Relaxed structures: GeSi6C6Sn

A uniaxial stress strained GeSi6C6Sn along [11-20]. Positive strain is tensile. Indices refer to the conventional cell of the ordered crystal (R3m). The atoms and the rest of the lattice relaxed, so that the only stress is the imposed one.

GeSi6C6Sn (R3m), -2% uniaxial strain along [11-20], relaxed in PBE:
{"group": "Cm", "cell": {"a": 5.611, "b": 3.161, "c": 19.525, "beta": 96.19}, "sites": [["C", "2a", 0.039, 0.5, 0.5925], ["C", "2a", 0.1602, 0, 0.4663], ["C", "2a", 0.1748, 0.5, 0.0457], ["C", "2a", 0.271, 0.5, 0.304], ["C", "2a", 0.393, 0, 0.1752], ["C", "2a", 0.4569, 0.5, 0.9159], ["Ge", "2a", 0.2656, 0, 0.7619], ["Si", "2a", 0.0684, 0.5, 0.69], ["Si", "2a", 0.1952, 0, 0.5613], ["Si", "2a", 0.2129, 0.5, 0.1437], ["Si", "2a", 0.2776, 0, 0.8873], ["Si", "2a", 0.4277, 0, 0.2733], ["Si", "2a", 0.495, 0.5, 0.015], ["Sn", "2a", 0.3126, 0.5, 0.4179]]}

GeSi6C6Sn (R3m), -1% uniaxial strain along [11-20], relaxed in PBE:
{"group": "Cm", "cell": {"a": 5.599, "b": 3.193, "c": 19.491, "beta": 96.15}, "sites": [["C", "2a", 0.0412, 0.5, 0.5927], ["C", "2a", 0.1609, 0, 0.4663], ["C", "2a", 0.1742, 0.5, 0.0455], ["C", "2a", 0.27, 0.5, 0.3041], ["C", "2a", 0.3905, 0, 0.1751], ["C", "2a", 0.4583, 0.5, 0.9156], ["Ge", "2a", 0.2641, 0, 0.7616], ["Si", "2a", 0.0701, 0.5, 0.6903], ["Si", "2a", 0.1967, 0, 0.5615], ["Si", "2a", 0.2113, 0.5, 0.1436], ["Si", "2a", 0.28, 0, 0.8871], ["Si", "2a", 0.426, 0, 0.2734], ["Si", "2a", 0.4954, 0.5, 0.0149], ["Sn", "2a", 0.3116, 0.5, 0.4182]]}

GeSi6C6Sn (R3m), +1% uniaxial strain along [11-20], relaxed in PBE:
{"group": "Cm", "cell": {"a": 5.574, "b": 3.257, "c": 19.398, "beta": 95.41}, "sites": [["C", "2a", 0.0267, 0, 0.085], ["C", "2a", 0.1109, 0.5, 0.8251], ["C", "2a", 0.2334, 0, 0.6958], ["C", "2a", 0.3188, 0, 0.955], ["C", "2a", 0.3442, 0.5, 0.5336], ["C", "2a", 0.4677, 0, 0.4069], ["Ge", "2a", 0.2465, 0.5, 0.2391], ["Si", "2a", 0.0776, 0.5, 0.7265], ["Si", "2a", 0.2017, 0.5, 0.113], ["Si", "2a", 0.2872, 0, 0.8565], ["Si", "2a", 0.312, 0.5, 0.4381], ["Si", "2a", 0.4336, 0, 0.3089], ["Si", "2a", 0.4946, 0.5, 0.9853], ["Sn", "2a", 0.1951, 0, 0.5813]]}

GeSi6C6Sn (R3m), +2% uniaxial strain along [11-20], relaxed in PBE:
{"group": "Cm", "cell": {"a": 5.564, "b": 3.29, "c": 19.364, "beta": 95.37}, "sites": [["C", "2a", 0.0261, 0, 0.0852], ["C", "2a", 0.1136, 0.5, 0.8252], ["C", "2a", 0.2349, 0, 0.6958], ["C", "2a", 0.3197, 0, 0.9551], ["C", "2a", 0.3435, 0.5, 0.5337], ["C", "2a", 0.4659, 0, 0.4069], ["Ge", "2a", 0.2455, 0.5, 0.2393], ["Si", "2a", 0.0795, 0.5, 0.7264], ["Si", "2a", 0.2, 0.5, 0.113], ["Si", "2a", 0.2891, 0, 0.8565], ["Si", "2a", 0.3107, 0.5, 0.438], ["Si", "2a", 0.4306, 0, 0.3087], ["Si", "2a", 0.4948, 0.5, 0.9853], ["Sn", "2a", 0.1962, 0, 0.5811]]}

GeSi6C6Sn (R3m), +2% uniaxial strain along [11-20], other dimensions held, relaxed in PBE:
{"group": "Cm", "cell": {"a": 5.586, "b": 3.29, "c": 19.444, "beta": 95.5}, "sites": [["C", "2a", 0.0274, 0, 0.085], ["C", "2a", 0.1127, 0.5, 0.8251], ["C", "2a", 0.234, 0, 0.6957], ["C", "2a", 0.32, 0, 0.955], ["C", "2a", 0.3433, 0.5, 0.5337], ["C", "2a", 0.4656, 0, 0.4069], ["Ge", "2a", 0.2454, 0.5, 0.2395], ["Si", "2a", 0.0786, 0.5, 0.7264], ["Si", "2a", 0.2019, 0.5, 0.113], ["Si", "2a", 0.2887, 0, 0.8564], ["Si", "2a", 0.3103, 0.5, 0.4381], ["Si", "2a", 0.4311, 0, 0.3088], ["Si", "2a", 0.4955, 0.5, 0.9853], ["Sn", "2a", 0.1955, 0, 0.581]]}
